Computed properties of Na2Cu2BrClI2 (P3m1)

This crystal was derived from AgCuBrI (P3m1; itself made from CuI by substitution) by replacing Ag by Na, then making a 1 + 1 superlattice of Br and Cl (0001) planes (on the ordered crystal's own axes).

How was it computed?
HSE06: hybrid DFT (our DFT code), gave the structure
G0W0@PBEsol: many-body GW (VASP), at the HSE06 geometry
r2SCAN: meta-GGA DFT (our DFT code), relaxed for itself

Computing times, on virtual CPUs of a shared Intel Xeon server
Method | k-points | One run
HSE06 (our DFT code) | 8×8×2 | 6.2 min on 8 CPUs
HSE06 (VASP) | 4×4×1 | not given
r2SCAN (our DFT code) | 8×8×2 | 81 s on 4 CPUs
MVS (VASP) | 8×8×2 | not given
r2SCAN+D4 (our DFT code) | 8×8×2 | 2.3 min on 1 CPU
B1WC (VASP) | 4×4×1 | not given
G0W0@PBEsol (VASP) | 3×3×1 | not given
evGW0@PBEsol (VASP) | 3×3×1 | not given
One run is the wall time to compute the 8-atom cell from scratch, at fixed geometry with those k-points, plus any analysis of its bands, orbitals and charges, which differs between methods. Semilocal runs correct the energies, forces and stresses of HSE06 (VASP) for a coarse k-mesh, and a single run's time leaves them out.

The G0W0@PBEsol gap is rough, as its basis and k-mesh aren't fully converged. Spin-orbit coupling is left out of the properties listed below, though the crystal holds I. The formation energy's elemental references include the Br2 molecule and the I2 molecule.

Where are the atoms?
The crystal is trigonal (P3m1). Its primitive cell in extended XYZ format, in Å:
8
Lattice="4.4262 0 0 -2.2131 3.8332 0 0 0 14.4919" pbc="T T T"
Cu 2.213 1.278 2.487
Cu 2.213 1.278 9.979
Cl 2.213 1.278 0.116
Br 2.213 1.278 7.449
Na 0 0 6.416
Na 0 0 13.879
I 0 0 3.279
I 0 0 10.74

What does the calculation predict?
Band gap (eV): HSE06 gives 2.79, G0W0@PBEsol gives 2.51, r2SCAN gives 1.74
Formation energy (eV/atom): HSE06 gives −1.082, r2SCAN gives −1.065
Volume per atom (Å³): HSE06 gives 30.73, r2SCAN gives 29.84
Harmonic-mean electron mass (m_e): HSE06 gives 0.276, r2SCAN gives 0.258

In HSE06 the gap is direct in this ordered cell; the valence edge is mainly Cu d and I p; the conduction edge is mainly Cu s and I s. The self-consistent evGW0@PBEsol in the program VASP gives a band gap of 2.90 eV.

What is known of its stability?
At 0 K, the machine-learned potential PET-OMat-S finds a vibration that is very soft or unstable.